Relaxed structures: BaSnO3

In BaSnO3, one Sn atom in 8 was replaced by Si, Ru or Hf. All runs used one cell of 40 atoms, in which the atoms and the lattice relaxed.

Si substituting for Sn in BaSnO3 (Pm-3m), 1 in 8, relaxed in r2SCAN:
{"group": "Pm-3m", "cell": {"a": 8.18}, "sites": [["Ba", "8g", 0.2454, 0.2454, 0.2454], ["O", "6e", 0, 0, 0.2305], ["O", "6f", 0.2487, 0.5, 0.5], ["O", "12h", 0, 0.248, 0.5], ["Si", "1a", 0, 0, 0], ["Sn", "1b", 0.5, 0.5, 0.5], ["Sn", "3c", 0, 0.5, 0.5], ["Sn", "3d", 0, 0, 0.5]]}

Si substituting for Sn in BaSnO3 (Pm-3m), 1 in 8, relaxed in PBEsol:
{"group": "Pm-3m", "cell": {"a": 8.161}, "sites": [["Ba", "8g", 0.2453, 0.2453, 0.2453], ["O", "6e", 0, 0, 0.2305], ["O", "6f", 0.2487, 0.5, 0.5], ["O", "12h", 0, 0.2481, 0.5], ["Si", "1a", 0, 0, 0], ["Sn", "1b", 0.5, 0.5, 0.5], ["Sn", "3c", 0, 0.5, 0.5], ["Sn", "3d", 0, 0, 0.5]]}

Ru substituting for Sn in BaSnO3 (Pm-3m), 1 in 8, spin-polarized, relaxed in r2SCAN:
{"group": "Pm-3m", "cell": {"a": 8.238}, "sites": [["Ba", "8g", 0.2478, 0.2478, 0.2478], ["O", "6e", 0, 0, 0.2464], ["O", "6f", 0.2495, 0.5, 0.5], ["O", "12h", 0, 0.2493, 0.5], ["Ru", "1a", 0, 0, 0], ["Sn", "1b", 0.5, 0.5, 0.5], ["Sn", "3c", 0, 0.5, 0.5], ["Sn", "3d", 0, 0, 0.5]]}

Ru substituting for Sn in BaSnO3 (Pm-3m), 1 in 8, spin-polarized, relaxed in PBEsol:
{"group": "Pm-3m", "cell": {"a": 8.216}, "sites": [["Ba", "8g", 0.2476, 0.2476, 0.2476], ["O", "6e", 0, 0, 0.2449], ["O", "6f", 0.2493, 0.5, 0.5], ["O", "12h", 0, 0.249, 0.5], ["Ru", "1a", 0, 0, 0], ["Sn", "1b", 0.5, 0.5, 0.5], ["Sn", "3c", 0, 0.5, 0.5], ["Sn", "3d", 0, 0, 0.5]]}

Hf substituting for Sn in BaSnO3 (Pm-3m), 1 in 8, relaxed in r2SCAN:
{"group": "Pm-3m", "cell": {"a": 8.274}, "sites": [["Ba", "8g", 0.2511, 0.2511, 0.2511], ["Hf", "1a", 0, 0, 0], ["O", "6e", 0, 0, 0.2513], ["O", "6f", 0.2504, 0.5, 0.5], ["O", "12h", 0, 0.2506, 0.5], ["Sn", "1b", 0.5, 0.5, 0.5], ["Sn", "3c", 0, 0.5, 0.5], ["Sn", "3d", 0, 0, 0.5]]}

Hf substituting for Sn in BaSnO3 (Pm-3m), 1 in 8, relaxed in PBEsol:
{"group": "Pm-3m", "cell": {"a": 8.252}, "sites": [["Ba", "8g", 0.2511, 0.2511, 0.2511], ["Hf", "1a", 0, 0, 0], ["O", "6e", 0, 0, 0.2508], ["O", "6f", 0.2504, 0.5, 0.5], ["O", "12h", 0, 0.2505, 0.5], ["Sn", "1b", 0.5, 0.5, 0.5], ["Sn", "3c", 0, 0.5, 0.5], ["Sn", "3d", 0, 0, 0.5]]}
